Tetragonal Y3MnO from first principles

This crystal was built from Sc3CuO (P4/mbm) by replacing Sc by Y, then replacing Cu by Mn.

How was it computed?
r2SCAN: meta-GGA DFT (our DFT code), gave the structure
HSE06: hybrid DFT (our DFT code), at the r2SCAN geometry
PBEsol: plane-wave DFT (our DFT code), relaxed for itself

Computing times, on virtual CPUs of a shared AMD EPYC server
Method | k-points | One run
r2SCAN (our DFT code) | 5×5×7 | 86 s on 1 CPU
r2SCAN (VASP) | 5×5×7 | not given
PBEsol (our DFT code) | 5×5×7 | 51 s on 1 CPU
v2-sregTM (VASP) | 5×5×7 | not given
r2SCAN+SOC (VASP) | 5×5×7 | not given
LAK (VASP) | 5×5×7 | not given
HSE06 (our DFT code) | 5×5×7 | 84 s on 12 CPUs
PBEsol+DMFT (w2dynamics) | 8×6×6 | not given
One run is the wall time to compute the 10-atom cell from scratch, at fixed geometry with those k-points, plus any analysis of its bands, orbitals and charges, which differs between methods. DMFT's k-points and times are for primitive cells, which can have fewer atoms, and one run covers its bands and all the iterations of its loop.

A machine-learned potential finds that this structure, once disturbed, distorts and gains at least 8 meV per atom. r2SCAN tends to overstate a metal's moments. The formation energy's elemental references include antiferromagnetic fcc Mn. HSE06 tends to make a metal's bands too wide and its moments too large, so a GGA is often nearer to measurement. Bulk Y3MnO was computed with parallel spins. At its relaxed geometry under PBEsol, the lower of two antiparallel starts ends about 55 meV per magnetic atom higher, and no other order was tried. That test may not hold for r2SCAN, which finds much larger moments.

Where are the atoms?
The crystal is tetragonal (P4/mbm). Its primitive cell in extended XYZ format, in Å:
10
Lattice="6.6353 0 0 0 6.6353 0 0 0 4.899" pbc="T T T"
O 0 0 2.45
O 3.318 3.318 2.45
Y 0 0 0
Y 3.318 3.318 0
Y 1.333 4.65 2.45
Y 5.303 1.985 2.45
Y 1.985 1.333 2.45
Y 4.65 5.303 2.45
Mn 0 3.318 0
Mn 3.318 0 0

What does the calculation predict?
Method | Formation energy (eV/atom) | Spin moment per atom (μB) | Volume per atom (Å³) | Bulk modulus (GPa)
r2SCAN | −1.290 | 0.70 | 21.57 | n/a
HSE06 | n/a | 0.77 | n/a | n/a
PBEsol | −1.093 | 0.52 | 20.10 | 77

It has no band gap in r2SCAN. It has none in HSE06 either. Dynamical mean-field theory (PBEsol+DMFT in w2dynamics; U = 6.8 eV and J = 0.76 eV on Mn d; a static U of 8 eV on O p) describes the paramagnet at 600 K. Such results depend on U and J, and some true Mott insulators stay metals. The paramagnet is a metal whose carriers scatter strongly off the large moments of Mn, so no mass enhancement is given. It has unscreened d moments of up to 3.5 μB.

What is known of its stability?
At 0 K, PBEsol finds no imaginary vibration at the zone centre, though the machine-learned potential PET-OMat-S finds it unstable, with imaginary vibration in a supercell of 80 atoms (down to 32i cm⁻¹).